Relaxed structures: GaAlAs2

In GaAlAs2, one Ga atom in 8 was replaced by Zn or Sn. All runs used one cell of 32 atoms, in which the atoms and the lattice relaxed.

GaAlAs2 (Pmn21), relaxed in PBE (GPAW):
{"group": "Pmn2_1", "cell": {"a": 4.068, "b": 8.133, "c": 5.752}, "sites": [["Al", "2a", 0, 0.3757, 0.9995], ["As", "2a", 0, 0.1264, 0.2487], ["As", "2a", 0, 0.6238, 0.2516], ["Ga", "2a", 0, 0.8749, 0.0003]]}

Zn substituting for Ga in GaAlAs2 (Pmn21), 1 in 8, relaxed in PBE (GPAW):
32
Lattice="-8.125 0.0006 -5.7495 8.125 0.0006 -5.7495 0 -8.1253 5.7504" pbc="T T T"
As -2.006 -1.026 -7.18
As 2.006 -1.026 -7.18
Ga -4.049 -1.016 -5.77
Ga 4.049 -1.016 -5.77
Al 0 -5.06 -5.731
Zn 0 -1.022 -5.737
As 0 -7.102 -4.312
As -4.054 -3.051 -4.308
As 4.054 -3.051 -4.308
As 0 -3.04 -4.312
Ga -2.042 -7.132 -2.862
Ga 2.042 -7.132 -2.862
Al -2.011 -3.063 -2.886
Al 2.011 -3.063 -2.886
Al -6.083 -3.031 -2.873
Al 6.083 -3.031 -2.873
As -2.026 -1.024 -1.453
As 2.026 -1.024 -1.453
As -6.096 -5.059 -1.424
As -2.03 -5.078 -1.425
As 2.03 -5.078 -1.425
As 6.096 -5.059 -1.424
Al -4.063 -5.073 -0.003
Al 0 -5.082 0.017
Al 4.063 -5.073 -0.003
Ga 0 -1.015 0.004
As -4.053 -7.102 1.427
As 0 -7.118 1.413
As 4.053 -7.102 1.427
As 0 -3.049 1.453
Ga -2.008 -7.096 2.871
Ga 2.008 -7.096 2.871

Sn substituting for Ga in GaAlAs2 (Pmn21), 1 in 8, relaxed in PBE (GPAW):
32
Lattice="-8.2005 0.0002 -5.792 8.2005 0.0002 -5.792 0 -8.1994 5.7923" pbc="T T T"
As -2.182 -1.035 -7.343
As 2.182 -1.035 -7.343
Al 0 -5.161 -5.805
Ga -4.146 -1.029 -5.783
Sn 0 -1.032 -5.787
Ga 4.146 -1.029 -5.783
As 0 -7.174 -4.355
As -4.091 -3.094 -4.343
As 4.091 -3.094 -4.343
As 0 -3.232 -4.234
Ga -2.063 -7.141 -2.929
Ga 2.063 -7.141 -2.929
Al -6.138 -3.108 -2.926
Al -2.078 -3.096 -2.866
Al 2.078 -3.096 -2.866
Al 6.138 -3.108 -2.926
As -2.032 -1.037 -1.462
As 2.032 -1.037 -1.462
As -6.142 -5.102 -1.424
As -2.058 -5.123 -1.425
As 2.058 -5.123 -1.425
As 6.142 -5.102 -1.424
Al -4.1 -5.119 -0.001
Al 0 -5.073 -0.013
Al 4.1 -5.119 -0.001
Ga 0 -1.027 0.003
As -4.09 -7.155 1.425
As 4.09 -7.155 1.425
As 0 -7.023 1.53
As 0 -3.073 1.461
Ga -2.08 -7.156 2.927
Ga 2.08 -7.156 2.927
